Crystal record: Ni4Zn3Si3 (Pm)

Ni4Zn3Si3 was derived from Ni4Cd3Si3 (Pm; itself made from Ni2Ga3 by substitution) by replacing Cd by Zn.

How was it computed?
The geometry is from PBEsol (VASP, 450 eV cutoff) under symmetry constraints. Values from the machine-learned potential SevenNet-0 follow a separate relaxation.

Computing times, on virtual CPUs of a shared server
Method | k-points | One run
PBEsol (VASP) | 6×8×5 | 2.3 min on 2 CPUs
r2SCAN (VASP) | 6×8×5 | 4.5 min on 8 CPUs
SevenNet-0 | n/a | under 1 s on 1 CPU
One run is the wall time to compute the 10-atom cell from scratch, at fixed geometry with those k-points, plus any analysis of its bands, orbitals and charges, which differs between methods.

The density of states is a broadened average over interpolated bands, and can be 20% or more from the value at the Fermi level itself. The properties listed below are for a state with no moment on Ni.

Where are the atoms?
The crystal is monoclinic (Pm). Its primitive cell in fractional coordinates:
a, b, c = 4.915, 3.828, 6.67 Å; α, β, γ = 90°, 90.06°, 90°
Si 0.988 0 0.997
Si 0.6413 0 0.3357
Si 0.0208 0.5 0.5035
Ni 0.1199 0.5 0.837
Ni 0.8637 0 0.6532
Ni 0.1432 0 0.3297
Ni 0.8606 0.5 0.1797
Zn 0.6247 0.5 0.832
Zn 0.368 0 0.6705
Zn 0.3698 0.5 0.1617

What does the calculation predict?
Formation energy (eV/atom): PBEsol gives −0.424, SevenNet-0 gives −0.398
Volume per atom (Å³): PBEsol gives 12.55, SevenNet-0 gives 12.91
Bulk modulus (GPa): SevenNet-0 gives 137
Density of states at E_F (states/eV per atom): PBEsol gives 0.26

It has no band gap in PBEsol, and the states at the Fermi level are mainly Ni d.

What is known of its stability?
At 0 K, SevenNet-0 finds no imaginary vibration in a supercell of 80 atoms.